Relaxed structures: Ag

Biaxial strain was applied to pure Ag in the (110) plane. Positive strain is tensile. The atoms and the rest of the lattice relaxed, so that the only stress is the imposed one.

Ag (Fm-3m), -0.75% biaxial strain in the (110) plane, relaxed in LDA (VASP):
{"group": "Immm", "cell": {"a": 2.81, "b": 2.854, "c": 3.975}, "sites": [["Ag", "2a", 0, 0, 0]]}

Ag (Fm-3m), -0.75% biaxial strain in the (110) plane, relaxed in r2SCAN+D4 (VASP):
{"group": "Immm", "cell": {"a": 2.868, "b": 2.911, "c": 4.056}, "sites": [["Ag", "2a", 0, 0, 0]]}

Ag (Fm-3m), +0.75% biaxial strain in the (110) plane, relaxed in LDA (VASP):
{"group": "Immm", "cell": {"a": 2.811, "b": 2.853, "c": 4.035}, "sites": [["Ag", "2a", 0, 0, 0]]}

Ag (Fm-3m), +0.75% biaxial strain in the (110) plane, relaxed in r2SCAN+D4 (VASP):
{"group": "Immm", "cell": {"a": 2.868, "b": 2.911, "c": 4.117}, "sites": [["Ag", "2a", 0, 0, 0]]}

Ag (Fm-3m), +1.5% biaxial strain in the (110) plane, relaxed in LDA (VASP):
{"group": "Immm", "cell": {"a": 2.792, "b": 2.874, "c": 4.065}, "sites": [["Ag", "2a", 0, 0, 0]]}

Ag (Fm-3m), +1.5% biaxial strain in the (110) plane, relaxed in r2SCAN+D4 (VASP):
{"group": "Immm", "cell": {"a": 2.85, "b": 2.933, "c": 4.147}, "sites": [["Ag", "2a", 0, 0, 0]]}

Ag (Fm-3m), +1.5% biaxial strain in the (110) plane, other dimensions held, relaxed in LDA (VASP):
{"group": "Immm", "cell": {"a": 2.832, "b": 2.874, "c": 4.065}, "sites": [["Ag", "2a", 0, 0, 0]]}

Ag (Fm-3m), +1.5% biaxial strain in the (110) plane, other dimensions held, relaxed in r2SCAN+D4 (VASP):
{"group": "Immm", "cell": {"a": 2.889, "b": 2.933, "c": 4.147}, "sites": [["Ag", "2a", 0, 0, 0]]}
